Relaxed structures: CuMnSb

A uniaxial stress strained CuMnSb along [110]. Positive strain is tensile. The atoms and the rest of the lattice relaxed, so that the only stress is the imposed one.

CuMnSb (I-4m2), -2% uniaxial strain along [110], spin-polarized, relaxed in PBE (VASP):
{"group": "F222", "cell": {"a": 5.984, "b": 6.103, "c": 6.165}, "sites": [["Cu", "4d", 0.25, 0.25, 0.75], ["Mn", "4a", 0, 0, 0], ["Sb", "4b", 0, 0, 0.5]]}

CuMnSb (I-4m2), -1% uniaxial strain along [110], spin-polarized, relaxed in PBE (VASP):
{"group": "F222", "cell": {"a": 6.045, "b": 6.083, "c": 6.136}, "sites": [["Cu", "4d", 0.25, 0.25, 0.75], ["Mn", "4a", 0, 0, 0], ["Sb", "4b", 0, 0, 0.5]]}

CuMnSb (I-4m2), +1% uniaxial strain along [110], spin-polarized, relaxed in PBE (VASP):
{"group": "F222", "cell": {"a": 6.045, "b": 6.077, "c": 6.167}, "sites": [["Cu", "4d", 0.25, 0.25, 0.75], ["Mn", "4a", 0, 0, 0], ["Sb", "4b", 0, 0, 0.5]]}

CuMnSb (I-4m2), +2% uniaxial strain along [110], spin-polarized, relaxed in PBE (VASP):
{"group": "F222", "cell": {"a": 6.026, "b": 6.05, "c": 6.228}, "sites": [["Cu", "4d", 0.25, 0.25, 0.75], ["Mn", "4a", 0, 0, 0], ["Sb", "4b", 0, 0, 0.5]]}

CuMnSb (I-4m2), +2% uniaxial strain along [110], other dimensions held, spin-polarized, relaxed in PBE (VASP):
{"group": "F222", "cell": {"a": 6.064, "b": 6.106, "c": 6.228}, "sites": [["Cu", "4d", 0.25, 0.25, 0.75], ["Mn", "4a", 0, 0, 0], ["Sb", "4b", 0, 0, 0.5]]}
